Relaxed structures: In6AlGaSb8

In In6AlGaSb8, every Sb atom was replaced by P or As. Each began in the structure of In6AlGaSb8, and the atoms and the lattice relaxed within its symmetry.

In6AlGaP8 (Amm2), relaxed in PBEsol (VASP):
{"group": "Amm2", "cell": {"a": 8.165, "b": 8.161, "c": 11.515}, "sites": [["Al", "2a", 0, 0, 0.4998], ["Ga", "2b", 0.5, 0, 0.0003], ["In", "2a", 0, 0, 0], ["In", "2b", 0.5, 0, 0.4999], ["In", "8f", 0.2503, 0.2497, 0.75], ["P", "4c", 0.237, 0, 0.6194], ["P", "4c", 0.2634, 0, 0.1198], ["P", "4d", 0, 0.237, 0.3802], ["P", "4e", 0.5, 0.2365, 0.8806]]}

In6AlGaAs8 (Amm2), relaxed in PBEsol (VASP):
{"group": "Amm2", "cell": {"a": 8.471, "b": 8.465, "c": 11.948}, "sites": [["Al", "2a", 0, 0, 0.4999], ["As", "4c", 0.2377, 0, 0.6196], ["As", "4c", 0.2625, 0, 0.1201], ["As", "4d", 0, 0.2376, 0.3799], ["As", "4e", 0.5, 0.2372, 0.8802], ["Ga", "2b", 0.5, 0, 0.0004], ["In", "2a", 0, 0, 0], ["In", "2b", 0.5, 0, 0.4999], ["In", "8f", 0.2502, 0.2496, 0.75]]}

In6AlGaAs8 (Amm2), held on the lattice of In6AlGaSb8, relaxed in r2SCAN (VASP):
{"group": "Amm2", "cell": {"a": 9.138, "b": 9.133, "c": 12.886}, "sites": [["Al", "2a", 0, 0, 0.5001], ["As", "4c", 0.237, 0, 0.6199], ["As", "4c", 0.2616, 0, 0.1207], ["As", "4d", 0, 0.2371, 0.3802], ["As", "4e", 0.5, 0.2381, 0.8792], ["Ga", "2b", 0.5, 0, 0.0001], ["In", "2a", 0, 0, 0], ["In", "2b", 0.5, 0, 0.4998], ["In", "8f", 0.2496, 0.2498, 0.75]]}

In6AlGaAs8 (Amm2), held on the lattice of In6AlGaSb8, relaxed in PBEsol (VASP):
{"group": "Amm2", "cell": {"a": 9.099, "b": 9.087, "c": 12.825}, "sites": [["Al", "2a", 0, 0, 0.5001], ["As", "4c", 0.2379, 0, 0.6202], ["As", "4c", 0.2615, 0, 0.1207], ["As", "4d", 0, 0.2378, 0.3799], ["As", "4e", 0.5, 0.2384, 0.8792], ["Ga", "2b", 0.5, 0, 0], ["In", "2a", 0, 0, 0], ["In", "2b", 0.5, 0, 0.4998], ["In", "8f", 0.2497, 0.2498, 0.75]]}
